Relaxed structures: TaTi5C4Si2

In TaTi5C4Si2, one Ti atom in 20 (site 1 of 3) was replaced by V, Hf or W. All runs used one cell of 48 atoms, in which the atoms and the lattice relaxed.

TaTi5C4Si2 (P-3m1), relaxed in r2SCAN:
{"group": "P-3m1", "cell": {"a": 3.08, "c": 17.764}, "sites": [["C", "2d", "1/3", "2/3", 0.075], ["C", "2d", "1/3", "2/3", 0.4281], ["Si", "2c", 0, 0, 0.2521], ["Ta", "1a", 0, 0, 0], ["Ti", "1b", 0, 0, 0.5], ["Ti", "2d", "1/3", "2/3", 0.6344], ["Ti", "2d", "1/3", "2/3", 0.8616]]}

TaTi5C4Si2 (P-3m1), relaxed in PBEsol:
{"group": "P-3m1", "cell": {"a": 3.057, "c": 17.671}, "sites": [["C", "2d", "1/3", "2/3", 0.5716], ["C", "2d", "1/3", "2/3", 0.9248], ["Si", "2c", 0, 0, 0.2524], ["Ta", "1a", 0, 0, 0], ["Ti", "1b", 0, 0, 0.5], ["Ti", "2d", "1/3", "2/3", 0.1382], ["Ti", "2d", "1/3", "2/3", 0.366]]}

V substituting for Ti (site 1 of 3) in TaTi5C4Si2 (P-3m1), 1 in 20, relaxed in r2SCAN:
{"group": "P3m1", "cell": {"a": 6.149, "c": 17.709}, "sites": [["C", "1a", 0, 0, 0.5713], ["C", "1a", 0, 0, 0.9255], ["C", "1b", "1/3", "2/3", 0.0767], ["C", "1b", "1/3", "2/3", 0.4266], ["C", "3d", 0.0001, 0.5001, 0.9254], ["C", "3d", 0.3293, 0.1646, 0.4267], ["C", "3d", 0.335, 0.1675, 0.0757], ["C", "3d", 0.5001, 0.0002, 0.571], ["Si", "1c", "2/3", "1/3", 0.2518], ["Si", "1c", "2/3", "1/3", 0.7477], ["Si", "3d", 0.1556, 0.3112, 0.254], ["Si", "3d", 0.1666, 0.3331, 0.7477], ["Ta", "1c", "2/3", "1/3", 0.0007], ["Ta", "3d", 0.1671, 0.3342, 0.0007], ["Ti", "1a", 0, 0, 0.1371], ["Ti", "1b", "1/3", "2/3", 0.6339], ["Ti", "1b", "1/3", "2/3", 0.8616], ["Ti", "1c", "2/3", "1/3", 0.4984], ["Ti", "3d", 0.0012, 0.5006, 0.3636], ["Ti", "3d", 0.1667, 0.3334, 0.499], ["Ti", "3d", 0.3332, 0.1666, 0.8616], ["Ti", "3d", 0.3335, 0.1667, 0.6338], ["Ti", "3d", 0.5001, 0.0001, 0.1407], ["V", "1a", 0, 0, 0.3691]]}

V substituting for Ti (site 1 of 3) in TaTi5C4Si2 (P-3m1), 1 in 20, relaxed in PBEsol:
{"group": "P3m1", "cell": {"a": 6.104, "c": 17.621}, "sites": [["C", "1a", 0, 0, 0.571], ["C", "1a", 0, 0, 0.9253], ["C", "1b", "1/3", "2/3", 0.0767], ["C", "1b", "1/3", "2/3", 0.4272], ["C", "3d", 0.0001, 0.5, 0.9252], ["C", "3d", 0.3291, 0.1646, 0.427], ["C", "3d", 0.3347, 0.1674, 0.0759], ["C", "3d", 0.5001, 0.0002, 0.5706], ["Si", "1c", "2/3", "1/3", 0.2521], ["Si", "1c", "2/3", "1/3", 0.7475], ["Si", "3d", 0.1582, 0.3164, 0.2541], ["Si", "3d", 0.1666, 0.3333, 0.7475], ["Ta", "1c", "2/3", "1/3", 0.0007], ["Ta", "3d", 0.167, 0.334, 0.0007], ["Ti", "1a", 0, 0, 0.1375], ["Ti", "1b", "1/3", "2/3", 0.6336], ["Ti", "1b", "1/3", "2/3", 0.8617], ["Ti", "1c", "2/3", "1/3", 0.4984], ["Ti", "3d", 0, 0.5, 0.1404], ["Ti", "3d", 0.0012, 0.5006, 0.3642], ["Ti", "3d", 0.1666, 0.3333, 0.4991], ["Ti", "3d", 0.3332, 0.1666, 0.8617], ["Ti", "3d", 0.3335, 0.1668, 0.6335], ["V", "1a", 0, 0, 0.3691]]}

Hf substituting for Ti (site 1 of 3) in TaTi5C4Si2 (P-3m1), 1 in 20, relaxed in r2SCAN:
{"group": "P3m1", "cell": {"a": 6.181, "c": 17.798}, "sites": [["C", "1a", 0, 0, 0.5729], ["C", "1a", 0, 0, 0.9245], ["C", "1b", "1/3", "2/3", 0.0732], ["C", "1b", "1/3", "2/3", 0.4298], ["C", "3d", 0.0003, 0.5002, 0.5732], ["C", "3d", 0.3315, 0.1658, 0.0743], ["C", "3d", 0.338, 0.169, 0.4298], ["C", "3d", 0.5001, 0.0002, 0.9246], ["Hf", "1a", 0, 0, 0.3599], ["Si", "1c", "2/3", "1/3", 0.252], ["Si", "1c", "2/3", "1/3", 0.7483], ["Si", "3d", 0.167, 0.3339, 0.7482], ["Si", "3d", 0.1804, 0.3608, 0.2499], ["Ta", "1c", "2/3", "1/3", 0.9992], ["Ta", "3d", 0.1663, 0.3325, 0.9993], ["Ti", "1a", 0, 0, 0.1398], ["Ti", "1b", "1/3", "2/3", 0.6352], ["Ti", "1b", "1/3", "2/3", 0.8617], ["Ti", "1c", "2/3", "1/3", 0.5014], ["Ti", "3d", 0.1668, 0.3336, 0.5012], ["Ti", "3d", 0.3333, 0.1666, 0.6352], ["Ti", "3d", 0.3335, 0.1667, 0.8615], ["Ti", "3d", 0.5002, 0.0004, 0.136], ["Ti", "3d", 0.5002, 0.0004, 0.3674]]}

Hf substituting for Ti (site 1 of 3) in TaTi5C4Si2 (P-3m1), 1 in 20, relaxed in PBEsol:
{"group": "P3m1", "cell": {"a": 6.135, "c": 17.709}, "sites": [["C", "1a", 0, 0, 0.5725], ["C", "1a", 0, 0, 0.9243], ["C", "1b", "1/3", "2/3", 0.0735], ["C", "1b", "1/3", "2/3", 0.43], ["C", "3d", 0.0004, 0.5002, 0.5729], ["C", "3d", 0.3317, 0.1658, 0.0744], ["C", "3d", 0.3384, 0.1692, 0.4304], ["C", "3d", 0.5, 0.0001, 0.9244], ["Hf", "1a", 0, 0, 0.3607], ["Si", "1c", "2/3", "1/3", 0.2522], ["Si", "1c", "2/3", "1/3", 0.748], ["Si", "3d", 0.1668, 0.3336, 0.748], ["Si", "3d", 0.1785, 0.357, 0.25], ["Ta", "1c", "2/3", "1/3", 0.9992], ["Ta", "3d", 0.1663, 0.3327, 0.9992], ["Ti", "1a", 0, 0, 0.1392], ["Ti", "1b", "1/3", "2/3", 0.6348], ["Ti", "1b", "1/3", "2/3", 0.8617], ["Ti", "1c", "2/3", "1/3", 0.5016], ["Ti", "3d", 0.1669, 0.3338, 0.5013], ["Ti", "3d", 0.3332, 0.1666, 0.6349], ["Ti", "3d", 0.3334, 0.1667, 0.8617], ["Ti", "3d", 0.5002, 0.0004, 0.136], ["Ti", "3d", 0.5002, 0.0005, 0.3677]]}

W substituting for Ti (site 1 of 3) in TaTi5C4Si2 (P-3m1), 1 in 20, relaxed in r2SCAN:
{"group": "P3m1", "cell": {"a": 6.158, "c": 17.71}, "sites": [["C", "1a", 0, 0, 0.5716], ["C", "1a", 0, 0, 0.9255], ["C", "1b", "1/3", "2/3", 0.0757], ["C", "1b", "1/3", "2/3", 0.4277], ["C", "3d", 0, 0.5, 0.9255], ["C", "3d", 0.0002, 0.5001, 0.5717], ["C", "3d", 0.3325, 0.1662, 0.4275], ["C", "3d", 0.3334, 0.1667, 0.0755], ["Si", "1c", "2/3", "1/3", 0.2507], ["Si", "1c", "2/3", "1/3", 0.748], ["Si", "3d", 0.1663, 0.3327, 0.2527], ["Si", "3d", 0.1666, 0.3331, 0.748], ["Ta", "1c", "2/3", "1/3", 0.0006], ["Ta", "3d", 0.1668, 0.3336, 0.0006], ["Ti", "1a", 0, 0, 0.1386], ["Ti", "1b", "1/3", "2/3", 0.6345], ["Ti", "1b", "1/3", "2/3", 0.8616], ["Ti", "1c", "2/3", "1/3", 0.4984], ["Ti", "3d", 0.0019, 0.501, 0.3639], ["Ti", "3d", 0.1668, 0.3336, 0.4996], ["Ti", "3d", 0.3333, 0.1666, 0.8616], ["Ti", "3d", 0.3334, 0.1667, 0.6344], ["Ti", "3d", 0.5002, 0.0003, 0.1399], ["W", "1a", 0, 0, 0.3642]]}

W substituting for Ti (site 1 of 3) in TaTi5C4Si2 (P-3m1), 1 in 20, relaxed in PBEsol:
{"group": "P3m1", "cell": {"a": 6.113, "c": 17.625}, "sites": [["C", "1a", 0, 0, 0.5714], ["C", "1a", 0, 0, 0.9252], ["C", "1b", "1/3", "2/3", 0.0758], ["C", "1b", "1/3", "2/3", 0.4282], ["C", "3d", 0.0002, 0.5001, 0.5714], ["C", "3d", 0.333, 0.1665, 0.4281], ["C", "3d", 0.3334, 0.1667, 0.0756], ["C", "3d", 0.5, 0, 0.9252], ["Si", "1c", "2/3", "1/3", 0.251], ["Si", "1c", "2/3", "1/3", 0.7478], ["Si", "3d", 0.1666, 0.3332, 0.7478], ["Si", "3d", 0.167, 0.3339, 0.2527], ["Ta", "1c", "2/3", "1/3", 0.0005], ["Ta", "3d", 0.1668, 0.3336, 0.0005], ["Ti", "1a", 0, 0, 0.1385], ["Ti", "1b", "1/3", "2/3", 0.6342], ["Ti", "1b", "1/3", "2/3", 0.8617], ["Ti", "1c", "2/3", "1/3", 0.4987], ["Ti", "3d", 0.0018, 0.5009, 0.3644], ["Ti", "3d", 0.1668, 0.3336, 0.4997], ["Ti", "3d", 0.3333, 0.1666, 0.8617], ["Ti", "3d", 0.3334, 0.1667, 0.6341], ["Ti", "3d", 0.5001, 0.0002, 0.1396], ["W", "1a", 0, 0, 0.3648]]}
